Crystal record: Ta4Nb5W (Amm2)

This crystal was modelled from Ta2Mo3 (I4/mmm) by replacing Mo by W, then replacing 83.3% of the W by Nb in an ordered pattern.

We optimised the atoms and lattice with plane-wave r2SCAN in our DFT code, keeping the symmetry. For comparison we relaxed it with the hybrid HSE06 (our DFT code) and PBEsol (our DFT code).

Computing times, on virtual CPUs of a shared AMD EPYC server
Method | k-points | One run
r2SCAN (our DFT code) | 7×7×7 | 3.1 min on 1 CPU
r2SCAN (VASP) | 7×7×7 | not given
PBEsol (our DFT code) | 7×7×7 | 96 s on 1 CPU
r2SCAN+SOC (our DFT code) | 7×7×7 | 3 min on 2 CPUs
HSE06 (our DFT code) | 7×7×7 | 3.2 min on 12 CPUs
One run is the wall time to compute the 10-atom cell from scratch, at fixed geometry with those k-points, plus any analysis of its bands, orbitals and charges, which differs between methods.

HSE06 tends to make a metal's bands too wide and its moments too large, so a GGA is often nearer to measurement. The density of states is a broadened average over interpolated bands, and can be 20% or more from the value at the Fermi level itself.

The crystal is orthorhombic (Amm2). Its primitive cell in JSON:
{"lattice_angstrom": [[-3.2878, 3.2878, 0.0], [-3.2878, -3.2878, 0.0], [-1.6439, -1.6439, 8.2237]], "species": ["Nb", "Nb", "Nb", "Nb", "Nb", "W", "Ta", "Ta", "Ta", "Ta"], "fractional": [[0.0, 0.0002, 0.9995], [0.5, 0.4999, 0.0001], [0.0, 0.7972, 0.4056], [0.5, 0.2971, 0.4057], [0.5, 0.7009, 0.5982], [0.0, 0.2001, 0.5999], [0.0, 0.6022, 0.7957], [0.5, 0.1022, 0.7956], [0.5, 0.9003, 0.1994], [0.0, 0.3999, 0.2002]]}

Formation energy (eV/atom): r2SCAN gives −0.010, HSE06 gives −0.014, PBEsol gives −0.014
Volume per atom (Å³): r2SCAN gives 17.78, HSE06 gives 17.70, PBEsol gives 17.35
Bulk modulus (GPa): PBEsol gives 205
Density of states within 0.4 eV of E_F (states/eV per atom): r2SCAN gives 1.23, HSE06 gives 1.05, PBEsol gives 1.25

It has no band gap in r2SCAN, and the states at the Fermi level are mainly Nb d and Ta d. It has none in HSE06 either. The machine-learned potential PET-MAD-S 1.6 disagrees on the bulk modulus, giving 126 GPa.

At 0 K, PBEsol finds no imaginary vibration at the zone centre. Its r2SCAN energy of mixing from Ta2W3 and Ta2Nb3 in the I4/mmm structure is +7 meV/atom.